Trigonal Sr2MgNiIn6 from first principles

The starting structure is a calculated one from the Alexandria database (agm004943058).

Method
The geometry is from r2SCAN (VASP, 450 eV cutoff) under symmetry constraints. Values from PBEsol (VASP) and the machine-learned potential SevenNet-0 follow a separate relaxation.

Computing times, on virtual CPUs of a shared Intel Xeon server
Method | k-points | One run
r2SCAN (VASP) | 5×5×5 | 4.1 min on 4 CPUs
PBEsol (VASP) | 5×5×5 | 2.9 min on 2 CPUs
SevenNet-0 | n/a | under 1 s on 1 CPU
One run is the wall time to compute the 10-atom cell from scratch, at fixed geometry with those k-points, plus any analysis of its bands, orbitals and charges, which differs between methods.

The properties listed below are for a state with no moment on Ni. The density of states is a broadened average over interpolated bands, and can be 20% or more from the value at the Fermi level itself.

Structure
The crystal is trigonal (P-3m1). Its primitive cell in POSCAR format:
Sr2MgNiIn6
1.0
6.9477 0 0
-3.4738 6.0169 0
0 0 6.3046
Mg Ni Sr In
1 1 2 6
Direct
0 0 0
0 0 0.5
0.6667 0.3333 0.1634
0.3333 0.6667 0.8366
0.3777 0.1888 0.6839
0.6223 0.8112 0.3161
0.8112 0.1888 0.6839
0.1888 0.8112 0.3161
0.8112 0.6223 0.6839
0.1888 0.3777 0.3161

Stability
At 0 K, PBEsol finds no imaginary vibration at the zone centre.

Properties
Property | Method and value
Formation energy (eV/atom) | r2SCAN gives −0.373, PBEsol gives −0.315, SevenNet-0 gives −0.330
Volume per atom (Å³) | r2SCAN gives 26.36, PBEsol gives 25.60, SevenNet-0 gives 26.43
Bulk modulus (GPa) | PBEsol gives 46, SevenNet-0 gives 39
Density of states at E_F (states/eV per atom) | r2SCAN gives 0.50, PBEsol gives 0.54
Shear modulus (GPa) | PBEsol gives 22, SevenNet-0 gives 11
Debye temperature from elasticity (K) | PBEsol gives 213, SevenNet-0 gives 156
Highest phonon at Γ (cm⁻¹) | PBEsol gives 225, SevenNet-0 gives 196

It has no band gap in r2SCAN, and the states at the Fermi level are mainly In p and Ni d.